Relaxed structures: Fe2CoNi

Films of Fe2CoNi with (110) faces were cut to different thicknesses. Each has the bulk's composition, and bare surfaces. The in-plane lattice was held at the bulk's, and all atoms relaxed.

The (110) surface of Fe2CoNi (P4/mmm), 4.0 Å film, spin-polarized, relaxed in LDA (VASP):
8
Lattice="5.2051 0 0 0 4.0298 0 0 0 15.0174" pbc="T T F"
Fe 1.275 2.015 6.423
Fe 3.931 2.015 6.423
Co 0 0 6.67
Ni 2.603 0 6.655
Co 0 2.015 8.347
Ni 2.603 2.015 8.363
Fe 1.275 0 8.594
Fe 3.931 0 8.594

The (110) surface of Fe2CoNi (P4/mmm), 6.1 Å film, spin-polarized, relaxed in LDA (VASP):
12
Lattice="5.2051 0 0 0 4.0298 0 0 0 17.0348" pbc="T T F"
Fe 1.271 2.015 6.478
Fe 3.934 2.015 6.478
Co 0 0 6.612
Ni 2.603 0 6.575
Fe 1.298 0 8.517
Fe 3.907 0 8.517
Co 0 2.015 8.517
Ni 2.603 2.015 8.517
Co 0 0 10.423
Ni 2.603 0 10.46
Fe 1.271 2.015 10.557
Fe 3.934 2.015 10.557

The (110) surface of Fe2CoNi (P4/mmm), 8.1 Å film, spin-polarized, relaxed in LDA (VASP):
16
Lattice="5.2051 0 0 0 4.0298 0 0 0 19.0522" pbc="T T F"
Fe 1.258 2.015 6.396
Fe 3.947 2.015 6.396
Ni 2.603 0 6.64
Co 0 0 6.692
Ni 2.603 2.015 8.318
Co 0 2.015 8.439
Fe 1.321 0 8.62
Fe 3.885 0 8.62
Fe 1.321 2.015 10.432
Fe 3.885 2.015 10.432
Co 0 0 10.613
Ni 2.603 0 10.734
Co 0 2.015 12.36
Ni 2.603 2.015 12.412
Fe 1.258 0 12.657
Fe 3.947 0 12.657
